Orthorhombic BaBiCuSe3 from first principles

BaBiCuSe3 was built from BaYCuTe3 (Cmcm) by replacing Y by Bi, then replacing Te by Se.

The geometry is from r2SCAN (VASP, 520 eV cutoff) under symmetry constraints. Single-point runs followed with the hybrid HSE06 (VASP). Values from PBEsol (VASP) and the machine-learned potential MACE-MPA-0 follow a separate relaxation.

Computing times, on virtual CPUs of a shared AMD EPYC server
Method | k-points | One run
r2SCAN (VASP) | 6×6×2 | not given
r2SCAN (GPAW) | 6×6×2 | 21 min on 8 CPUs
PBEsol (VASP) | 6×6×2 | not given
B1WC (VASP) | 3×3×1 | not given
HSE06 (VASP) | 3×3×1 | not given
MACE-MPA-0 | n/a | under 1 s on 1 CPU
One run is the wall time to compute the 12-atom cell from scratch, at fixed geometry with those k-points, plus any analysis of its bands, orbitals and charges, which differs between methods.

Spin-orbit coupling is left out of the properties listed below, though the crystal holds Bi.

Property | Method and value
Band gap (eV) | r2SCAN gives 1.42, HSE06 gives 2.10, PBEsol gives 1.21
Formation energy (eV/atom) | r2SCAN gives −1.037, PBEsol gives −0.901, MACE-MPA-0 gives −0.898
Volume per atom (Å³) | r2SCAN gives 26.91, PBEsol gives 25.79, MACE-MPA-0 gives 27.59
Bulk modulus (GPa) | MACE-MPA-0 gives 39
Harmonic-mean electron mass (m_e) | PBEsol gives 0.257

In r2SCAN the valence edge is mainly Cu d and Se p; the conduction edge is mainly Bi p.

At 0 K, MACE-MPA-0 finds a vibration that is very soft or unstable.

The crystal is orthorhombic (Cmcm). Its primitive cell in fractional coordinates:
a, b, c = 7.283, 7.283, 10.916 Å; α, β, γ = 90°, 90°, 146.1°
Cu 0.4651 0.5349 0.25
Cu 0.5349 0.4651 0.75
Bi 0 0 0
Bi 0 0 0.5
Se 0.0684 0.9316 0.25
Se 0.9316 0.0684 0.75
Se 0.6384 0.3616 0.5632
Se 0.3616 0.6384 0.4368
Se 0.3616 0.6384 0.0632
Se 0.6384 0.3616 0.9368
Ba 0.7471 0.2529 0.25
Ba 0.2529 0.7471 0.75

Ba has 6 Se at 3.27 to 3.35 Å; Cu has 4 Se at 2.50 to 2.57 Å; Bi has 6 Se at 2.89 to 2.95 Å.